Relaxed structures: Al2WO6

In Al2WO6, one W atom in 4 was replaced by V, Mo or Ta. All runs used one cell of 36 atoms, in which the atoms and the lattice relaxed.

Al2WO6 (P42/mnm), relaxed in r2SCAN:
{"group": "P4_2/mnm", "cell": {"a": 4.486, "c": 8.604}, "sites": [["Al", "4e", 0, 0, 0.3359], ["O", "4g", 0.1952, 0.1952, 0.5], ["O", "8j", 0.1983, 0.1983, 0.1662], ["W", "2a", 0, 0, 0]]}

Al2WO6 (P42/mnm), relaxed in PBEsol:
{"group": "P4_2/mnm", "cell": {"a": 4.493, "c": 8.607}, "sites": [["Al", "4e", 0, 0, 0.3359], ["O", "4g", 0.1954, 0.1954, 0.5], ["O", "8j", 0.1985, 0.1985, 0.166], ["W", "2a", 0, 0, 0]]}

V substituting for W in Al2WO6 (P42/mnm), 1 in 4, spin-polarized, relaxed in r2SCAN:
{"group": "Immm", "cell": {"a": 6.317, "b": 6.332, "c": 17.132}, "sites": [["Al", "4i", 0, 0, 0.1639], ["Al", "4i", 0, 0, 0.3311], ["Al", "4j", 0, 0.5, 0.0811], ["Al", "4j", 0, 0.5, 0.4186], ["O", "4g", 0, 0.3027, 0], ["O", "4h", 0, 0.3035, 0.5], ["O", "8l", 0, 0.301, 0.3336], ["O", "8l", 0, 0.3016, 0.1668], ["O", "8m", 0.195, 0, 0.2489], ["O", "8m", 0.1966, 0, 0.0808], ["O", "8m", 0.1988, 0, 0.4165], ["V", "2a", 0, 0, 0], ["W", "2c", 0, 0, 0.5], ["W", "4j", 0, 0.5, 0.2498]]}

V substituting for W in Al2WO6 (P42/mnm), 1 in 4, spin-polarized, relaxed in PBEsol:
{"group": "Immm", "cell": {"a": 6.326, "b": 6.341, "c": 17.136}, "sites": [["Al", "4i", 0, 0, 0.1637], ["Al", "4i", 0, 0, 0.3311], ["Al", "4j", 0, 0.5, 0.0809], ["Al", "4j", 0, 0.5, 0.4185], ["O", "4g", 0, 0.3021, 0], ["O", "4h", 0, 0.3033, 0.5], ["O", "8l", 0, 0.3007, 0.3335], ["O", "8l", 0, 0.3013, 0.1668], ["O", "8m", 0.1951, 0, 0.2487], ["O", "8m", 0.197, 0, 0.0805], ["O", "8m", 0.199, 0, 0.4166], ["V", "2a", 0, 0, 0], ["W", "2c", 0, 0, 0.5], ["W", "4j", 0, 0.5, 0.2497]]}

Mo substituting for W in Al2WO6 (P42/mnm), 1 in 4, relaxed in r2SCAN:
{"group": "Immm", "cell": {"a": 6.343, "b": 6.345, "c": 17.192}, "sites": [["Al", "4i", 0, 0, 0.1676], ["Al", "4i", 0, 0, 0.332], ["Al", "4j", 0, 0.5, 0.0819], ["Al", "4j", 0, 0.5, 0.4181], ["Mo", "2a", 0, 0, 0], ["O", "4e", 0.1949, 0.5, 0.5], ["O", "4f", 0.1952, 0.5, 0], ["O", "8l", 0, 0.1952, 0.2499], ["O", "8l", 0, 0.1981, 0.0829], ["O", "8l", 0, 0.1982, 0.4168], ["O", "8m", 0.1982, 0.5, 0.1668], ["O", "8m", 0.1985, 0.5, 0.3332], ["W", "2c", 0, 0, 0.5], ["W", "4j", 0, 0.5, 0.2501]]}

Mo substituting for W in Al2WO6 (P42/mnm), 1 in 4, relaxed in PBEsol:
{"group": "Immm", "cell": {"a": 6.353, "b": 6.355, "c": 17.195}, "sites": [["Al", "4i", 0, 0, 0.1675], ["Al", "4i", 0, 0, 0.332], ["Al", "4j", 0, 0.5, 0.0819], ["Al", "4j", 0, 0.5, 0.4182], ["Mo", "2a", 0, 0, 0], ["O", "4e", 0.1954, 0.5, 0.5], ["O", "4f", 0.1954, 0.5, 0], ["O", "8l", 0, 0.1955, 0.2499], ["O", "8l", 0, 0.1983, 0.0826], ["O", "8l", 0, 0.1985, 0.4169], ["O", "8m", 0.1985, 0.5, 0.1669], ["O", "8m", 0.1987, 0.5, 0.3331], ["W", "2c", 0, 0, 0.5], ["W", "4j", 0, 0.5, 0.2501]]}

Ta substituting for W in Al2WO6 (P42/mnm), 1 in 4, relaxed in r2SCAN:
{"group": "Immm", "cell": {"a": 6.33, "b": 6.378, "c": 17.283}, "sites": [["Al", "4i", 0, 0, 0.167], ["Al", "4i", 0, 0, 0.3319], ["Al", "4j", 0, 0.5, 0.0812], ["Al", "4j", 0, 0.5, 0.4171], ["O", "4g", 0, 0.3093, 0], ["O", "4h", 0, 0.304, 0.5], ["O", "8l", 0, 0.3001, 0.3316], ["O", "8l", 0, 0.303, 0.1669], ["O", "8m", 0.1947, 0, 0.2502], ["O", "8m", 0.1975, 0, 0.4167], ["O", "8m", 0.2032, 0, 0.0867], ["Ta", "2a", 0, 0, 0], ["W", "2c", 0, 0, 0.5], ["W", "4j", 0, 0.5, 0.2496]]}

Ta substituting for W in Al2WO6 (P42/mnm), 1 in 4, relaxed in PBEsol:
{"group": "Immm", "cell": {"a": 6.341, "b": 6.389, "c": 17.284}, "sites": [["Al", "4i", 0, 0, 0.167], ["Al", "4i", 0, 0, 0.3319], ["Al", "4j", 0, 0.5, 0.0813], ["Al", "4j", 0, 0.5, 0.4172], ["O", "4g", 0, 0.309, 0], ["O", "4h", 0, 0.3037, 0.5], ["O", "8l", 0, 0.2999, 0.3315], ["O", "8l", 0, 0.3029, 0.167], ["O", "8m", 0.1949, 0, 0.2502], ["O", "8m", 0.1977, 0, 0.4168], ["O", "8m", 0.2032, 0, 0.0866], ["Ta", "2a", 0, 0, 0], ["W", "2c", 0, 0, 0.5], ["W", "4j", 0, 0.5, 0.2497]]}
